Monoclinic InAg7O4 from first principles

This crystal was built from InCu7O4 (C2/m; itself made from Cu2O by substitution) by replacing Cu by Ag.

How was it computed?
We optimised the atoms and lattice with plane-wave PBE, keeping the symmetry.

Computing times, on virtual CPUs of a shared Intel Xeon (Granite Rapids) server
Method | k-points | One run
PBE | 6×6×3 | 2.2 min on 1 CPU
One run is the wall time to compute the 12-atom cell from scratch, at fixed geometry with those k-points, plus any analysis of its bands, orbitals and charges, which differs between methods.

A machine-learned potential finds that this structure, once disturbed, distorts and gains at least 8 meV per atom.

Where are the atoms?
The crystal is monoclinic, C2/m (No. 12), with a = 7.194 Å, b = 6.699 Å, c = 9.717 Å, β = 98.8°. Its sites are O 4i (0.256, 0, 0.633), 4i (0.272, 0, 0.113); Ag 2c (0, 0, 1/2), 8j (0.262, 0.256, 0.236), 2b (0, 1/2, 0), 2a (0, 0, 0); In 2d (0, 1/2, 1/2).

What does the calculation predict?
Property | PBE
Band gap (eV) | 0.04
Formation energy (eV/atom) | −0.152
Volume per atom (Å³) | 19.28
Bulk modulus (GPa) | 55
Shear modulus (GPa) | 3
Debye temperature from elasticity (K) | 91

The machine-learned potential SevenNet-0 has no result, as it relaxes the crystal to another structure.